Relaxed structures: V2Co3

In V2Co3, every Co atom was replaced by Cu, Ag or Pt. Each began in the structure of V2Co3, and the atoms and the lattice relaxed within its symmetry.

V2Ag3 (I4/mmm), relaxed in PBEsol (our DFT code):
{"group": "I4/mmm", "cell": {"a": 2.672, "c": 21.191}, "sites": [["Ag", "2a", 0, 0, 0], ["Ag", "4e", 0, 0, 0.1971], ["V", "4e", 0, 0, 0.4009]]}

V2Pt3 (I4/mmm), relaxed in LDA (VASP):
{"group": "I4/mmm", "cell": {"a": 2.685, "c": 19.167}, "sites": [["Pt", "2a", 0, 0, 0], ["Pt", "4e", 0, 0, 0.1933], ["V", "4e", 0, 0, 0.4005]]}

V2Cu3 (I4/mmm), held on the lattice of V2Co3, relaxed in r2SCAN (our DFT code):
{"group": "I4/mmm", "cell": {"a": 2.539, "c": 17.747}, "sites": [["Cu", "2a", 0, 0, 0], ["Cu", "4e", 0, 0, 0.2034], ["V", "4e", 0, 0, 0.3983]]}

V2Cu3 (I4/mmm), held on the lattice of V2Co3, relaxed in PBEsol (our DFT code):
{"group": "I4/mmm", "cell": {"a": 2.504, "c": 17.699}, "sites": [["Cu", "2a", 0, 0, 0], ["Cu", "4e", 0, 0, 0.2031], ["V", "4e", 0, 0, 0.3984]]}
